Ca2ZrHfO6 (P4mm)

This crystal was modelled from Pb2ZrTiO6 (P4mm; itself made from PbTiO3 by substitution) by replacing Pb by Ba, then replacing Ti by Hf, then replacing Ba by Ca, then relaxing it anew from a structure of space group P4mm.

Method
We optimised the atoms and lattice with plane-wave PBE in VASP, keeping the symmetry. We then ran the hybrid PBE0 (VASP) on the result. For comparison we relaxed it with the machine-learned potential MACE-MPA-0.

Computing times, on virtual CPUs of a shared server
Method | k-points | One run
PBE (VASP) | 4×4×6 | 1.8 min on 1 CPU
SCAN (VASP) | 4×4×6 | 7.7 min on 1 CPU
PBE0 (VASP) | 2×2×3 | 88 s on 6 CPUs
MACE-MPA-0 | n/a | under 1 s on 1 CPU
One run is the wall time to compute the 10-atom cell from scratch, at fixed geometry with those k-points, plus any analysis of its bands, orbitals and charges, which differs between methods.

A machine-learned potential finds that this structure, once disturbed, distorts and gains at least 114 meV per atom. The PBE0 k-mesh misses a band edge, which was reached by a step of 0.22 eV along the PBE bands. A static permittivity above about 25 can be sensitive to the pseudopotential for Hf. Programs then differ by 10 to 40%, and two that agree can share an error.

Structure
The crystal is tetragonal (P4mm). Its primitive cell in POSCAR format:
Ca2ZrHfO6
1.0
5.754 0 0
0 5.754 0
0 0 4.3128
O Hf Zr Ca
6 1 1 2
Direct
0.7489 0.2511 0.526
0.2511 0.2511 0.526
0 0 0.9808
0.2511 0.7489 0.526
0.7489 0.7489 0.526
0.5 0.5 0.9845
0.5 0.5 0.4416
0 0 0.438
0 0.5 0.8353
0.5 0 0.8353

Stability
At 0 K, PBE finds it unstable against strain.

Properties
Method | Band gap (eV) | Formation energy (eV/atom) | Volume per atom (Å³) | Mean static permittivity
PBE | 3.55 | −3.260 | 14.28 | 42.8
PBE0 | 5.83 | n/a | n/a | n/a
MACE-MPA-0 | n/a | −3.375 | 14.50 | n/a

In PBE the gap is indirect; the valence edge is mainly O p; the conduction edge is mainly Zr d and Hf d.